Computed properties of Ag3In3N2Bi2 (P4mm)

Ag3In3N2Bi2 was modelled from Cu3In3N2Bi2 (P4mm; itself made from Ca3NBi by substitution) by replacing Cu by Ag.

PBEsol: plane-wave DFT (VASP), gave the structure
PET-OMat-S: machine-learned potential, relaxed for itself

Computing times, on virtual CPUs of a shared server
Method | k-points | One run
PBEsol (VASP) | 7×7×3 | 2.4 min on 2 CPUs
r2SCAN (VASP) | 7×7×3 | 7.4 min on 2 CPUs
PET-OMat-S | n/a | under 1 s on 1 CPU
One run is the wall time to compute the 10-atom cell from scratch, at fixed geometry with those k-points, plus any analysis of its bands, orbitals and charges, which differs between methods.

A machine-learned potential finds that this structure, once disturbed, distorts and gains at least 84 meV per atom. The density of states is a broadened average over interpolated bands, and can be 20% or more from the value at the Fermi level itself.

The crystal is tetragonal (P4mm). Its primitive cell in fractional coordinates:
a, b, c = 4.402, 4.402, 10.608 Å; α, β, γ = 90°, 90°, 90°
N 0.5 0.5 0.3198
N 0.5 0.5 0.7455
Ag 0 0.5 0.7105
Ag 0.5 0.5 0.5254
Ag 0.5 0 0.7105
In 0 0.5 0.2527
In 0.5 0.5 0.9488
In 0.5 0 0.2527
Bi 0 0 0.0387
Bi 0 0 0.4952

Method | Formation energy (eV/atom) | Volume per atom (Å³) | Density of states at E_F (states/eV per atom)
PBEsol | 0.414 | 20.55 | 0.40
PET-OMat-S | 0.452 | 21.90 | n/a

It has no band gap in PBEsol.

At 0 K, PET-OMat-S finds it unstable against strain. In PBEsol it is unstable against its elements.